Relaxed structures from a DFT study of Y on Si's site in Si (Fd-3m)

They can include metastable forms and reference structures, such as a clean host or a free molecule. Learned potentials proposed many of the starting structures, and made any amorphous part.

A periodic cell (Si53Y, charge +1), relaxed in r2SCAN:
54
Lattice="8.1665 -8.1665 0 8.1665 0 8.1665 0 -8.1665 8.1665" pbc="T T T"
Si 4.713 -3.328 2.022
Si 2.002 -0.628 1.974
Si 6.851 -5.725 2.673
Si 8.883 -10.209 3.346
Si 6.083 -7.724 3.414
Si 3.391 -4.757 3.357
Si 4.835 -6.073 4.675
Si 2.048 -3.384 4.722
Si 4.762 -0.646 4.749
Si 7.528 -8.943 4.792
Si 10.209 -6.166 4.759
Si 7.498 -3.289 4.823
Si 3.553 -7.608 5.963
Si 8.899 -12.977 6.054
Si 6.143 -10.322 6.123
Si 11.583 -10.212 6.091
Si 8.836 -7.507 6.121
Si 6.15 -4.741 6.121
Si 2.371 -6.064 7.137
Si 7.543 -11.658 7.493
Si 4.823 -8.904 7.451
Si 10.21 -8.876 7.452
Si 12.906 -6.17 7.451
Si 7.493 -6.128 7.467
Si 4.79 -3.365 7.465
Si 10.205 -3.382 7.464
Si 7.587 -0.519 7.539
Si 11.629 -12.957 8.778
Si 6.044 -12.929 8.845
Si 3.364 -10.155 8.814
Si 8.847 -10.228 8.826
Si 14.362 -10.157 8.775
Si 6.137 -7.503 8.816
Si 11.544 -7.506 8.827
Si 8.848 -4.753 8.822
Y 8.753 -14.759 9.093
Si 10.186 -11.636 10.139
Si 12.878 -8.934 10.125
Si 7.49 -8.862 10.179
Si 4.771 -6.158 10.179
Si 10.199 -6.128 10.171
Si 7.487 -3.387 10.169
Si 11.555 -15.68 11.536
Si 14.318 -12.955 11.519
Si 11.559 -10.296 11.541
Si 8.855 -7.5 11.533
Si 6.115 -10.179 11.567
Si 8.836 -12.882 11.665
Si 12.94 -11.641 12.894
Si 10.214 -8.89 12.855
Si 7.481 -6.16 12.894
Si 14.307 -15.68 14.287
Si 11.551 -12.939 14.286
Si 8.858 -10.108 14.349

A periodic cell (Si127Y, atomic moments summing to 0.5 μB), relaxed in r2SCAN:
128
Lattice="10.8887 -10.8887 0 10.8887 0 10.8887 0 -10.8887 10.8887" pbc="T T T"
Y 11.535 -10.194 1.522
Si 7.472 -6.111 2.022
Si 4.785 -3.423 2.024
Si 9.729 -8.363 2.409
Si 2.483 -1.117 2.356
Si 11.564 -13.002 3.436
Si 8.773 -10.22 3.441
Si 6.128 -7.49 3.398
Si 3.401 -4.763 3.398
Si 10.229 -11.553 4.746
Si 12.918 -8.867 4.746
Si 7.443 -8.854 4.808
Si 4.765 -6.126 4.758
Si 10.216 -6.082 4.807
Si 2.037 -3.445 4.807
Si 7.489 -3.403 4.758
Si 4.808 -0.674 4.806
Si 8.85 -12.929 6.096
Si 14.292 -12.928 6.125
Si 11.571 -10.207 6.132
Si 3.402 -7.489 6.126
Si 8.85 -7.487 6.125
Si 6.126 -4.764 6.12
Si 11.57 -15.688 6.158
Si 6.089 -10.209 6.162
Si 10.211 -14.282 7.469
Si 7.496 -11.568 7.469
Si 12.934 -11.57 7.486
Si 4.735 -8.849 7.511
Si 10.208 -8.845 7.486
Si 15.646 -8.848 7.469
Si 2.042 -6.152 7.507
Si 7.487 -6.125 7.483
Si 12.93 -6.134 7.469
Si 4.765 -3.403 7.483
Si 10.21 -3.375 7.509
Si 7.514 -0.681 7.506
Si 14.295 -15.657 8.846
Si 8.846 -15.64 8.829
Si 6.138 -12.932 8.829
Si 11.569 -12.93 8.843
Si 17.019 -12.933 8.846
Si 8.848 -10.21 8.844
Si 14.293 -10.206 8.844
Si 6.121 -7.484 8.847
Si 11.572 -7.485 8.844
Si 8.845 -4.76 8.847
Si 11.595 -18.409 8.873
Si 3.366 -10.183 8.878
Si 10.235 -16.992 10.165
Si 7.489 -14.289 10.2
Si 12.933 -14.291 10.199
Si 10.211 -11.567 10.202
Si 15.654 -11.571 10.199
Si 4.786 -11.546 10.168
Si 18.354 -8.872 10.165
Si 7.487 -8.845 10.2
Si 12.93 -8.849 10.201
Si 4.772 -6.118 10.211
Si 10.208 -6.124 10.2
Si 15.652 -6.127 10.199
Si 7.479 -3.411 10.211
Si 12.91 -3.424 10.167
Si 1.979 -8.905 10.273
Si 10.265 -0.623 10.264
Si 14.282 -18.385 11.516
Si 8.772 -18.298 11.454
Si 3.488 -13.013 11.459
Si 19.746 -12.922 11.515
Si 6.127 -15.655 11.555
Si 17.014 -15.653 11.567
Si 11.568 -15.645 11.565
Si 8.85 -12.929 11.564
Si 14.291 -12.929 11.564
Si 6.133 -10.211 11.565
Si 11.57 -10.208 11.569
Si 17.007 -10.205 11.564
Si 8.849 -7.487 11.564
Si 14.291 -7.487 11.564
Si 11.573 -4.77 11.564
Si 12.95 -17.008 12.896
Si 10.209 -14.287 12.927
Si 15.653 -14.289 12.924
Si 7.491 -11.569 12.926
Si 12.932 -11.57 12.926
Si 18.372 -11.585 12.895
Si 4.769 -8.83 12.897
Si 10.209 -8.846 12.926
Si 15.649 -8.847 12.926
Si 7.489 -6.126 12.924
Si 12.932 -6.129 12.926
Si 10.195 -3.405 12.898
Si 14.366 -21.09 14.323
Si 17.019 -18.382 14.287
Si 11.587 -18.301 14.328
Si 8.852 -15.656 14.286
Si 19.744 -15.656 14.287
Si 14.286 -15.647 14.288
Si 6.125 -12.927 14.287
Si 11.569 -12.928 14.292
Si 17.011 -12.922 14.288
Si 8.851 -10.209 14.291
Si 14.29 -10.207 14.291
Si 11.572 -7.488 14.291
Si 15.656 -17.011 15.633
Si 18.374 -14.293 15.633
Si 12.93 -14.285 15.654
Si 10.212 -11.566 15.653
Si 15.648 -11.567 15.654
Si 7.493 -8.849 15.653
Si 12.929 -8.85 15.653
Si 10.211 -6.13 15.653
Si 17.05 -21.097 17.047
Si 14.292 -18.376 16.985
Si 19.744 -18.382 17.018
Si 17.015 -15.652 17.004
Si 11.571 -15.616 17.049
Si 8.851 -12.929 17.014
Si 14.285 -12.922 17.019
Si 11.57 -10.208 17.022
Si 18.377 -17.013 18.362
Si 15.653 -14.291 18.362
Si 12.928 -11.564 18.389
Si 10.213 -8.85 18.388
Si 17.003 -18.372 19.717
Si 14.295 -15.666 19.717
Si 19.769 -21.122 19.76
Si 11.548 -12.896 19.763

A periodic cell (Si53Y, atomic moments summing to 0.4 μB), relaxed in r2SCAN:
54
Lattice="8.1665 -8.1665 0 8.1665 0 8.1665 0 -8.1665 8.1665" pbc="T T T"
Y 9.042 -7.75 1.572
Si 4.693 -3.325 1.984
Si 7.229 -5.843 2.053
Si 2.752 -1.344 2.539
Si 6.095 -7.445 3.339
Si 8.869 -10.298 3.422
Si 3.4 -4.759 3.367
Si 7.521 -8.797 4.663
Si 4.743 -6.121 4.732
Si 10.172 -6.121 4.655
Si 7.486 -3.364 4.711
Si 2.051 -3.481 4.817
Si 4.828 -0.668 4.784
Si 6.146 -10.191 6.009
Si 11.594 -10.215 6.1
Si 8.864 -7.472 6.072
Si 3.365 -7.447 6.092
Si 6.131 -4.75 6.06
Si 8.859 -13.003 6.159
Si 10.168 -3.426 7.342
Si 7.498 -11.539 7.394
Si 4.811 -8.79 7.356
Si 10.225 -8.839 7.428
Si 7.496 -6.107 7.416
Si 12.916 -6.116 7.388
Si 4.785 -3.408 7.449
Si 1.956 -6.256 7.544
Si 7.618 -0.587 7.499
Si 3.407 -10.199 8.604
Si 11.555 -12.96 8.738
Si 6.017 -12.808 8.706
Si 14.344 -10.174 8.732
Si 8.853 -10.199 8.786
Si 6.155 -7.484 8.789
Si 11.581 -7.466 8.786
Si 8.873 -4.764 8.788
Si 10.23 -11.57 10.115
Si 12.962 -8.839 10.111
Si 4.789 -6.102 10.114
Si 7.502 -3.393 10.119
Si 7.506 -8.841 10.156
Si 10.221 -6.122 10.157
Si 8.825 -12.876 11.494
Si 14.323 -12.933 11.513
Si 6.122 -10.183 11.517
Si 11.577 -10.186 11.479
Si 8.86 -7.479 11.527
Si 11.669 -15.617 11.57
Si 12.942 -11.554 12.822
Si 10.227 -8.844 12.869
Si 7.501 -6.123 12.891
Si 11.572 -12.927 14.168
Si 8.819 -10.164 14.232
Si 14.357 -15.654 14.304

A periodic cell (Si127Y, atomic moments summing to 0.5 μB), relaxed in r2SCAN:
128
Lattice="10.8887 -10.8887 0 10.8887 0 10.8887 0 -10.8887 10.8887" pbc="T T T"
Y 11.792 -10.481 1.533
Si 7.437 -6.078 2.047
Si 4.734 -3.38 2.028
Si 9.961 -8.594 2.103
Si 2.73 -1.367 2.628
Si 8.805 -10.173 3.396
Si 6.115 -7.485 3.408
Si 3.392 -4.764 3.405
Si 11.543 -13.013 3.463
Si 10.209 -11.53 4.741
Si 12.888 -8.847 4.74
Si 7.459 -8.846 4.791
Si 4.754 -6.124 4.767
Si 10.202 -6.099 4.789
Si 2.036 -3.457 4.828
Si 7.477 -3.393 4.765
Si 4.805 -0.676 4.819
Si 8.847 -12.924 6.095
Si 14.288 -12.929 6.142
Si 6.102 -10.206 6.14
Si 11.566 -10.206 6.132
Si 3.39 -7.484 6.134
Si 8.841 -7.483 6.128
Si 6.117 -4.76 6.126
Si 11.559 -15.697 6.18
Si 10.201 -14.279 7.474
Si 7.492 -11.565 7.468
Si 12.925 -11.567 7.493
Si 4.746 -8.846 7.492
Si 10.202 -8.843 7.486
Si 15.636 -8.842 7.473
Si 2.03 -6.164 7.535
Si 7.478 -6.122 7.487
Si 12.922 -6.134 7.466
Si 4.76 -3.403 7.498
Si 10.199 -3.393 7.484
Si 7.515 -0.672 7.528
Si 8.836 -15.634 8.833
Si 6.131 -12.93 8.828
Si 11.561 -12.929 8.849
Si 8.843 -10.208 8.844
Si 14.288 -10.203 8.849
Si 6.114 -7.483 8.847
Si 11.566 -7.484 8.845
Si 8.839 -4.759 8.846
Si 11.579 -18.424 8.907
Si 14.288 -15.659 8.858
Si 17.017 -12.931 8.856
Si 3.373 -10.172 8.86
Si 10.208 -16.991 10.182
Si 7.478 -14.284 10.205
Si 12.925 -14.291 10.206
Si 10.203 -11.565 10.206
Si 15.65 -11.567 10.206
Si 4.784 -11.53 10.158
Si 7.483 -8.843 10.2
Si 12.924 -8.846 10.205
Si 18.349 -8.849 10.182
Si 4.765 -6.122 10.219
Si 10.2 -6.124 10.2
Si 15.642 -6.12 10.204
Si 7.478 -3.41 10.218
Si 12.888 -3.428 10.154
Si 1.984 -8.933 10.29
Si 10.281 -0.64 10.263
Si 3.426 -12.96 11.43
Si 14.272 -18.386 11.524
Si 8.737 -18.267 11.496
Si 19.744 -12.916 11.521
Si 17.01 -15.654 11.57
Si 6.1 -15.633 11.563
Si 11.56 -15.648 11.57
Si 8.841 -12.926 11.569
Si 14.286 -12.927 11.567
Si 6.13 -10.209 11.567
Si 11.564 -10.206 11.572
Si 17.006 -10.201 11.568
Si 8.844 -7.486 11.568
Si 14.285 -7.484 11.568
Si 11.568 -4.773 11.566
Si 12.934 -17.016 12.908
Si 10.202 -14.285 12.929
Si 15.649 -14.288 12.925
Si 7.485 -11.567 12.932
Si 12.927 -11.567 12.929
Si 18.378 -11.572 12.906
Si 4.769 -8.826 12.898
Si 10.202 -8.845 12.929
Si 15.645 -8.843 12.929
Si 7.484 -6.125 12.928
Si 12.925 -6.129 12.931
Si 10.189 -3.408 12.899
Si 14.363 -21.066 14.342
Si 17.015 -18.38 14.297
Si 11.535 -18.332 14.286
Si 19.739 -15.655 14.296
Si 8.841 -15.642 14.296
Si 14.28 -15.649 14.282
Si 6.116 -12.922 14.291
Si 11.563 -12.926 14.293
Si 17.011 -12.919 14.281
Si 8.845 -10.207 14.297
Si 14.285 -10.204 14.294
Si 11.564 -7.488 14.297
Si 15.648 -17.008 15.635
Si 12.926 -14.287 15.649
Si 18.368 -14.288 15.636
Si 15.647 -11.567 15.649
Si 10.207 -11.564 15.657
Si 7.488 -8.847 15.662
Si 12.923 -8.848 15.658
Si 10.205 -6.13 15.661
Si 14.282 -18.376 16.983
Si 19.738 -18.381 17.028
Si 17.009 -15.651 17.006
Si 11.563 -15.635 17.023
Si 8.839 -12.921 17.018
Si 14.28 -12.921 17.014
Si 11.564 -10.206 17.027
Si 17.048 -21.09 17.063
Si 18.368 -17.01 18.368
Si 15.647 -14.287 18.361
Si 12.926 -11.566 18.386
Si 10.208 -8.85 18.398
Si 16.991 -18.368 19.721
Si 14.288 -15.663 19.714
Si 11.531 -12.913 19.735
Si 19.774 -21.11 19.786

A periodic cell (Si53Y, charge +1), relaxed in HSE06:
54
Lattice="8.1665 -8.1665 0 8.1665 0 8.1665 0 -8.1665 8.1665" pbc="T T T"
Y 8.844 -7.483 1.706
Si 4.768 -3.403 2.087
Si 6.978 -5.618 2.277
Si 2.544 -1.182 2.27
Si 8.86 -10.303 3.389
Si 6.024 -7.47 3.39
Si 3.377 -4.79 3.411
Si 7.527 -8.803 4.662
Si 10.165 -6.17 4.657
Si 4.706 -6.13 4.82
Si 2.039 -3.456 4.817
Si 7.491 -3.343 4.822
Si 4.825 -0.674 4.821
Si 6.138 -10.193 6.004
Si 11.583 -10.219 6.115
Si 8.848 -7.486 6.093
Si 6.112 -4.751 6.116
Si 8.866 -13.006 6.169
Si 3.323 -7.467 6.174
Si 7.525 -11.508 7.382
Si 4.821 -8.81 7.386
Si 10.213 -8.847 7.441
Si 12.876 -6.155 7.386
Si 7.485 -6.121 7.441
Si 10.177 -3.461 7.385
Si 4.763 -3.403 7.488
Si 1.902 -6.259 7.608
Si 7.625 -0.546 7.61
Si 6.028 -12.824 8.626
Si 3.509 -10.311 8.628
Si 11.53 -12.968 8.749
Si 8.845 -10.19 8.817
Si 14.329 -10.171 8.75
Si 6.143 -7.489 8.817
Si 11.555 -7.479 8.817
Si 8.851 -4.778 8.817
Si 10.228 -11.563 10.128
Si 12.928 -8.864 10.128
Si 4.768 -6.106 10.127
Si 7.468 -3.405 10.13
Si 7.499 -8.834 10.184
Si 10.198 -6.134 10.183
Si 14.31 -12.949 11.525
Si 11.552 -10.189 11.526
Si 11.669 -15.672 11.553
Si 8.831 -12.832 11.555
Si 6.154 -10.179 11.578
Si 8.848 -7.484 11.569
Si 12.931 -11.569 12.831
Si 10.21 -8.845 12.919
Si 7.487 -6.124 12.92
Si 11.553 -12.947 14.166
Si 14.372 -15.668 14.34
Si 8.834 -10.13 14.339

A periodic cell (Si53Y, net moment 1 μB), relaxed in HSE06:
54
Lattice="8.1665 -8.1665 0 8.1665 0 8.1665 0 -8.1665 8.1665" pbc="T T T"
Y 9.111 -7.757 1.61
Si 7.236 -5.866 2.029
Si 4.644 -3.283 2.035
Si 2.777 -1.407 2.624
Si 6.084 -7.439 3.354
Si 3.375 -4.756 3.392
Si 8.831 -10.309 3.451
Si 7.497 -8.793 4.686
Si 4.736 -6.116 4.745
Si 10.155 -6.132 4.686
Si 7.478 -3.37 4.742
Si 2.024 -3.482 4.845
Si 4.844 -0.657 4.844
Si 6.128 -10.187 6.037
Si 11.569 -10.205 6.12
Si 8.843 -7.48 6.104
Si 3.354 -7.429 6.111
Si 6.113 -4.749 6.089
Si 8.836 -13 6.205
Si 7.473 -11.529 7.434
Si 4.791 -8.783 7.379
Si 7.474 -6.11 7.443
Si 12.895 -6.107 7.434
Si 10.148 -3.429 7.375
Si 10.204 -8.839 7.463
Si 4.762 -3.4 7.471
Si 1.94 -6.256 7.571
Si 7.625 -0.588 7.565
Si 3.363 -10.169 8.629
Si 11.535 -12.957 8.755
Si 5.981 -12.785 8.753
Si 8.833 -10.196 8.824
Si 14.32 -10.175 8.754
Si 6.129 -7.482 8.818
Si 11.561 -7.47 8.823
Si 8.847 -4.765 8.817
Si 10.213 -11.573 10.144
Si 12.943 -8.846 10.143
Si 4.763 -6.102 10.142
Si 7.468 -3.397 10.144
Si 7.484 -8.833 10.186
Si 10.197 -6.121 10.184
Si 8.808 -12.885 11.52
Si 14.298 -12.934 11.549
Si 11.555 -10.187 11.511
Si 11.671 -15.632 11.616
Si 6.113 -10.177 11.559
Si 8.841 -7.478 11.562
Si 12.917 -11.552 12.856
Si 10.21 -8.842 12.905
Si 7.483 -6.121 12.927
Si 11.551 -12.933 14.201
Si 8.799 -10.162 14.271
Si 14.365 -15.64 14.376

A periodic cell (Si53Y, charge -1), relaxed in HSE06:
54
Lattice="8.1665 -8.1665 0 8.1665 0 8.1665 0 -8.1665 8.1665" pbc="T T T"
Y 9.278 -7.921 1.454
Si 7.395 -6.021 1.966
Si 4.711 -3.352 1.978
Si 2.866 -1.498 2.831
Si 6.084 -7.404 3.349
Si 8.786 -10.24 3.446
Si 3.386 -4.731 3.374
Si 7.447 -8.77 4.705
Si 4.719 -6.11 4.726
Si 10.134 -6.079 4.709
Si 7.469 -3.354 4.723
Si 2.025 -3.424 4.793
Si 4.789 -0.657 4.795
Si 6.107 -10.18 6.068
Si 11.557 -10.192 6.127
Si 8.827 -7.463 6.107
Si 3.361 -7.421 6.103
Si 6.098 -4.736 6.077
Si 8.847 -12.963 6.158
Si 7.466 -11.546 7.43
Si 4.751 -8.791 7.411
Si 7.455 -6.095 7.448
Si 12.914 -6.106 7.431
Si 10.154 -3.395 7.407
Si 10.192 -8.827 7.467
Si 1.943 -6.22 7.521
Si 4.751 -3.39 7.472
Si 7.594 -0.593 7.516
Si 3.365 -10.176 8.727
Si 6.063 -12.872 8.783
Si 11.52 -12.942 8.752
Si 8.819 -10.195 8.817
Si 14.306 -10.161 8.75
Si 6.108 -7.474 8.824
Si 11.559 -7.458 8.818
Si 8.836 -4.75 8.822
Si 12.94 -8.827 10.149
Si 4.733 -6.094 10.148
Si 7.458 -3.372 10.147
Si 10.194 -11.569 10.152
Si 7.467 -8.836 10.185
Si 10.197 -6.109 10.185
Si 8.774 -12.882 11.519
Si 14.281 -12.919 11.543
Si 6.083 -10.19 11.542
Si 11.548 -10.178 11.508
Si 11.6 -15.591 11.616
Si 8.83 -7.471 11.553
Si 12.906 -11.542 12.87
Si 10.2 -8.834 12.904
Si 7.472 -6.109 12.914
Si 11.546 -12.912 14.235
Si 14.332 -15.652 14.332
Si 8.791 -10.172 14.263

A periodic cell (Si53Y, charge +1), relaxed in DD-RSH-CAM:
54
Lattice="8.1665 -8.1665 0 8.1665 0 8.1665 0 -8.1665 8.1665" pbc="T T T"
Y 8.844 -7.483 1.722
Si 4.768 -3.403 2.083
Si 6.974 -5.614 2.279
Si 2.548 -1.186 2.272
Si 8.858 -10.302 3.389
Si 6.025 -7.472 3.39
Si 3.377 -4.79 3.411
Si 7.528 -8.803 4.662
Si 10.164 -6.171 4.656
Si 4.706 -6.13 4.82
Si 2.038 -3.456 4.817
Si 7.492 -3.342 4.822
Si 4.825 -0.674 4.821
Si 6.138 -10.192 6.004
Si 11.584 -10.22 6.115
Si 8.848 -7.486 6.095
Si 6.111 -4.75 6.116
Si 8.867 -13.009 6.17
Si 3.32 -7.466 6.175
Si 7.528 -11.507 7.381
Si 4.822 -8.808 7.384
Si 10.214 -8.848 7.44
Si 12.875 -6.157 7.384
Si 7.484 -6.12 7.44
Si 10.175 -3.461 7.383
Si 4.763 -3.403 7.49
Si 1.893 -6.268 7.612
Si 7.633 -0.537 7.614
Si 6.027 -12.823 8.622
Si 3.51 -10.312 8.624
Si 11.526 -12.972 8.745
Si 14.333 -10.167 8.746
Si 8.846 -10.19 8.818
Si 6.143 -7.489 8.817
Si 11.555 -7.48 8.817
Si 8.851 -4.779 8.818
Si 10.23 -11.565 10.127
Si 12.929 -8.865 10.127
Si 4.767 -6.105 10.125
Si 7.467 -3.404 10.128
Si 7.499 -8.834 10.184
Si 10.198 -6.134 10.183
Si 14.309 -12.949 11.525
Si 11.552 -10.189 11.526
Si 11.668 -15.669 11.553
Si 8.833 -12.833 11.554
Si 6.154 -10.18 11.578
Si 8.848 -7.484 11.57
Si 12.931 -11.569 12.832
Si 10.21 -8.845 12.919
Si 7.487 -6.123 12.919
Si 11.553 -12.948 14.166
Si 14.375 -15.669 14.342
Si 8.833 -10.127 14.34

A periodic cell (Si53Y, net moment 1 μB), relaxed in DD-RSH-CAM:
54
Lattice="8.1665 -8.1665 0 8.1665 0 8.1665 0 -8.1665 8.1665" pbc="T T T"
Y 9.111 -7.756 1.633
Si 7.228 -5.858 2.029
Si 4.643 -3.282 2.035
Si 2.782 -1.411 2.63
Si 8.83 -10.307 3.45
Si 6.085 -7.443 3.352
Si 3.377 -4.757 3.392
Si 7.499 -8.791 4.685
Si 4.737 -6.117 4.744
Si 10.154 -6.133 4.685
Si 7.479 -3.37 4.741
Si 2.025 -3.482 4.844
Si 4.844 -0.658 4.843
Si 6.129 -10.186 6.036
Si 11.57 -10.205 6.12
Si 8.843 -7.48 6.106
Si 3.352 -7.428 6.112
Si 6.113 -4.748 6.089
Si 8.838 -13.002 6.205
Si 7.475 -11.529 7.431
Si 4.791 -8.782 7.377
Si 7.474 -6.109 7.443
Si 12.895 -6.11 7.431
Si 10.147 -3.43 7.374
Si 10.204 -8.839 7.463
Si 4.761 -3.4 7.472
Si 1.932 -6.265 7.576
Si 7.635 -0.58 7.57
Si 3.361 -10.167 8.627
Si 5.976 -12.781 8.747
Si 14.324 -10.172 8.75
Si 11.531 -12.961 8.751
Si 8.833 -10.195 8.824
Si 6.129 -7.483 8.819
Si 11.561 -7.47 8.823
Si 8.847 -4.765 8.818
Si 10.215 -11.573 10.141
Si 12.943 -8.848 10.14
Si 4.761 -6.101 10.141
Si 7.468 -3.396 10.142
Si 7.484 -8.834 10.187
Si 10.197 -6.122 10.185
Si 8.811 -12.886 11.519
Si 14.297 -12.934 11.548
Si 11.555 -10.187 11.511
Si 11.669 -15.631 11.616
Si 6.114 -10.178 11.559
Si 8.84 -7.477 11.563
Si 12.918 -11.552 12.857
Si 10.21 -8.841 12.905
Si 7.483 -6.121 12.927
Si 11.55 -12.934 14.2
Si 8.798 -10.16 14.272
Si 14.367 -15.642 14.377

A periodic cell (Si53Y, charge -1), relaxed in DD-RSH-CAM:
54
Lattice="8.1665 -8.1665 0 8.1665 0 8.1665 0 -8.1665 8.1665" pbc="T T T"
Y 9.277 -7.919 1.472
Si 7.393 -6.018 1.958
Si 4.708 -3.35 1.977
Si 2.87 -1.503 2.836
Si 6.086 -7.405 3.346
Si 8.786 -10.239 3.445
Si 3.388 -4.733 3.375
Si 7.448 -8.768 4.704
Si 4.72 -6.113 4.725
Si 10.132 -6.08 4.708
Si 7.473 -3.355 4.722
Si 2.028 -3.425 4.792
Si 4.789 -0.659 4.794
Si 6.107 -10.179 6.068
Si 11.558 -10.193 6.13
Si 8.827 -7.463 6.108
Si 3.359 -7.419 6.106
Si 6.098 -4.735 6.076
Si 8.848 -12.964 6.158
Si 7.467 -11.545 7.428
Si 4.751 -8.79 7.41
Si 7.454 -6.094 7.447
Si 12.913 -6.108 7.428
Si 10.153 -3.395 7.406
Si 10.193 -8.828 7.467
Si 1.933 -6.227 7.526
Si 4.752 -3.391 7.474
Si 7.602 -0.584 7.52
Si 11.517 -12.945 8.749
Si 3.359 -10.171 8.727
Si 14.31 -10.158 8.747
Si 6.059 -12.868 8.779
Si 8.819 -10.196 8.818
Si 6.109 -7.474 8.824
Si 11.559 -7.458 8.818
Si 8.836 -4.75 8.823
Si 12.941 -8.827 10.147
Si 4.731 -6.094 10.146
Si 7.458 -3.37 10.145
Si 10.195 -11.57 10.15
Si 7.467 -8.837 10.186
Si 10.197 -6.109 10.185
Si 8.774 -12.884 11.516
Si 14.28 -12.919 11.542
Si 6.084 -10.192 11.543
Si 11.547 -10.178 11.508
Si 11.598 -15.591 11.615
Si 8.831 -7.472 11.553
Si 12.906 -11.541 12.869
Si 10.201 -8.834 12.905
Si 7.472 -6.109 12.913
Si 11.546 -12.913 14.234
Si 14.333 -15.654 14.333
Si 8.79 -10.17 14.265

A periodic cell (Si53Y, atomic moments summing to 0.4 μB), relaxed in r2SCAN:
54
Lattice="8.1665 -8.1665 0 8.1665 0 8.1665 0 -8.1665 8.1665" pbc="T T T"
Y 8.587 -7.234 1.607
Si 4.885 -3.531 2.04
Si 2.309 -0.945 2.047
Si 6.759 -5.4 2.61
Si 8.884 -10.25 3.356
Si 6.024 -7.499 3.445
Si 3.403 -4.794 3.394
Si 7.533 -8.836 4.685
Si 10.196 -6.179 4.686
Si 2.048 -3.43 4.745
Si 4.795 -0.692 4.741
Si 4.687 -6.142 4.841
Si 7.505 -3.33 4.844
Si 6.14 -10.203 6.036
Si 8.894 -12.975 6.105
Si 11.582 -10.22 6.09
Si 8.85 -7.493 6.101
Si 6.122 -4.764 6.127
Si 3.334 -7.498 6.2
Si 7.544 -11.539 7.377
Si 4.795 -8.865 7.438
Si 10.219 -8.86 7.444
Si 12.903 -6.187 7.376
Si 10.228 -3.442 7.435
Si 7.492 -6.134 7.463
Si 4.762 -3.404 7.477
Si 1.912 -6.215 7.557
Si 7.573 -0.554 7.559
Si 6.158 -12.966 8.624
Si 11.537 -12.963 8.76
Si 3.547 -10.358 8.761
Si 8.848 -10.207 8.817
Si 14.322 -10.182 8.763
Si 6.134 -7.504 8.822
Si 11.565 -7.488 8.815
Si 8.862 -4.776 8.821
Si 10.224 -11.572 10.15
Si 12.931 -8.863 10.147
Si 4.757 -6.124 10.142
Si 7.485 -3.4 10.145
Si 7.496 -8.854 10.186
Si 10.208 -6.14 10.185
Si 11.613 -15.692 11.523
Si 14.306 -12.949 11.512
Si 11.565 -10.204 11.55
Si 8.86 -12.84 11.613
Si 6.153 -10.222 11.56
Si 8.853 -7.498 11.56
Si 12.944 -11.586 12.86
Si 10.21 -8.853 12.928
Si 7.489 -6.129 12.902
Si 11.564 -12.954 14.201
Si 14.333 -15.701 14.268
Si 8.858 -10.144 14.372
